Relaxed structures: SrPbTi2O6

In SrPbTi2O6, one Pb atom in 4 was replaced by Ga or Ag. All runs used one cell of 40 atoms, in which the atoms and the lattice relaxed.

Ga substituting for Pb in SrPbTi2O6 (I4mm), 1 in 4, spin-polarized, relaxed in PBE (VASP):
{"group": "I4mm", "cell": {"a": 7.661, "c": 18.564}, "sites": [["Ga", "2a", 0, 0, 0.6797], ["O", "8c", 0.2409, 0.2409, 0.256], ["O", "8c", 0.2497, 0.2497, 0.0082], ["O", "8d", 0, 0.241, 0.6309], ["O", "8d", 0, 0.251, 0.3777], ["O", "8d", 0, 0.2526, 0.127], ["O", "8d", 0, 0.2528, 0.8762], ["Pb", "2a", 0, 0, 0.2188], ["Pb", "4b", 0, 0.5, 0.4618], ["Sr", "2a", 0, 0, 0.4677], ["Sr", "2a", 0, 0, 0.9663], ["Sr", "4b", 0, 0.5, 0.2222], ["Ti", "8c", 0.247, 0.247, 0.1032], ["Ti", "8c", 0.2499, 0.2499, 0.8505]]}

Ag substituting for Pb in SrPbTi2O6 (I4mm), 1 in 4, spin-polarized, relaxed in PBE (VASP):
{"group": "I4mm", "cell": {"a": 7.673, "c": 18.134}, "sites": [["Ag", "2a", 0, 0, 0.7121], ["O", "8c", 0.2469, 0.2469, 0.7541], ["O", "8c", 0.2493, 0.2493, 0.0051], ["O", "8d", 0, 0.2478, 0.1277], ["O", "8d", 0, 0.2517, 0.8777], ["O", "8d", 0, 0.2522, 0.3755], ["O", "8d", 0, 0.2527, 0.6238], ["Pb", "2a", 0, 0, 0.2159], ["Pb", "4b", 0, 0.5, 0.4645], ["Sr", "2a", 0, 0, 0.4707], ["Sr", "2a", 0, 0, 0.973], ["Sr", "4b", 0, 0.5, 0.2222], ["Ti", "8c", 0.2481, 0.2481, 0.6033], ["Ti", "8c", 0.2482, 0.2482, 0.8514]]}
